Relaxed structures: Cu2ZnSnS4

Biaxial strain was applied to Cu2ZnSnS4 in the (001) plane. Positive strain is tensile. The atoms and the rest of the lattice relaxed, so that the only stress is the imposed one.

Cu2ZnSnS4 (I-42m), -0.8% biaxial strain in the (001) plane, relaxed in PBE (GPAW):
{"group": "I-42m", "cell": {"a": 5.423, "c": 11.079}, "sites": [["Cu", "4d", 0, 0.5, 0.25], ["S", "8i", 0.242, 0.242, 0.8672], ["Sn", "2b", 0, 0, 0.5], ["Zn", "2a", 0, 0, 0]]}

Cu2ZnSnS4 (I-42m), +0.8% biaxial strain in the (001) plane, relaxed in PBE (GPAW):
{"group": "I-42m", "cell": {"a": 5.511, "c": 10.865}, "sites": [["Cu", "4d", 0, 0.5, 0.25], ["S", "8i", 0.2426, 0.2426, 0.8667], ["Sn", "2b", 0, 0, 0.5], ["Zn", "2a", 0, 0, 0]]}

Cu2ZnSnS4 (I-42m), +1.6% biaxial strain in the (001) plane, relaxed in PBE (GPAW):
{"group": "I-42m", "cell": {"a": 5.554, "c": 10.757}, "sites": [["Cu", "4d", 0, 0.5, 0.25], ["S", "8i", 0.2428, 0.2428, 0.8665], ["Sn", "2b", 0, 0, 0.5], ["Zn", "2a", 0, 0, 0]]}

Cu2ZnSnS4 (I-42m), +1.6% biaxial strain in the (001) plane, other dimensions held, relaxed in PBE (GPAW):
{"group": "I-42m", "cell": {"a": 5.554, "c": 10.972}, "sites": [["Cu", "4d", 0, 0.5, 0.25], ["S", "8i", 0.2431, 0.2431, 0.867], ["Sn", "2b", 0, 0, 0.5], ["Zn", "2a", 0, 0, 0]]}
